CsRbAu2O4 (Amm2)

The starting structure is that of RbAuO2 (Cmcm), with half of the Rb replaced by Cs in one ordered arrangement.

Method
VASP relaxed the cell in PBEsol, with PBE PAW potentials (O, Rb_sv, Cs_sv, Au), a 520 eV cutoff, Gaussian smearing of 0.02 eV. That geometry also served for the hybrid HSE06@PBE (GPAW). A copy was also relaxed with the machine-learned potential MACE-MPA-0+D3(BJ).

Computing times, on virtual CPUs of a shared server
Method | k-points | One run
PBEsol (VASP) | 4×6×6 | not given
mBJ (VASP) | 4×6×6 | not given
HSE06@PBE (GPAW) | 3×3×3 | 2.2 min on 4 CPUs
MACE-MPA-0+D3(BJ) | n/a | under 1 s on 1 CPU
One run is the wall time to compute the 8-atom cell from scratch, at fixed geometry with those k-points, plus any analysis of its bands, orbitals and charges, which differs between methods.

The HSE06@PBE k-mesh misses a band edge, which was reached by a step of 0.16 eV along the PBEsol bands.

Properties
Method | Band gap (eV) | Formation energy (eV/atom) | Volume per atom (Å³) | Bulk modulus (GPa)
PBEsol | 1.47 | −0.869 | 23.00 | n/a
HSE06@PBE | 3.30 | n/a | n/a | n/a
MACE-MPA-0+D3(BJ) | n/a | −0.914 | 23.07 | 36

In PBEsol the gap is indirect; the valence edge is mainly O p and Au d; the conduction edge is mainly Au d and O p. In GPAW, PBEsol gives a formation energy of −0.761 eV/atom. Local-orbital LDA in the program SIESTA disagrees on the volume per atom, giving 20.62 Å³.

Stability
At 0 K, MACE-MPA-0+D3(BJ) finds no imaginary vibration in a supercell of 64 atoms.

Structure
The crystal is orthorhombic (Amm2). Its primitive cell in POSCAR format:
CsRbAu2O4
1.0
6.0466 0 0
0 2.485 6.1216
0 -2.485 6.1216
O Rb Cs Au
4 1 1 2
Direct
0.2553 0.1074 0.1074
0.2465 0.8921 0.8921
0.7447 0.1074 0.1074
0.7535 0.8921 0.8921
0.5 0.6959 0.6959
0 0.3055 0.3055
0 0.0022 0.0022
0.5 0.9975 0.9975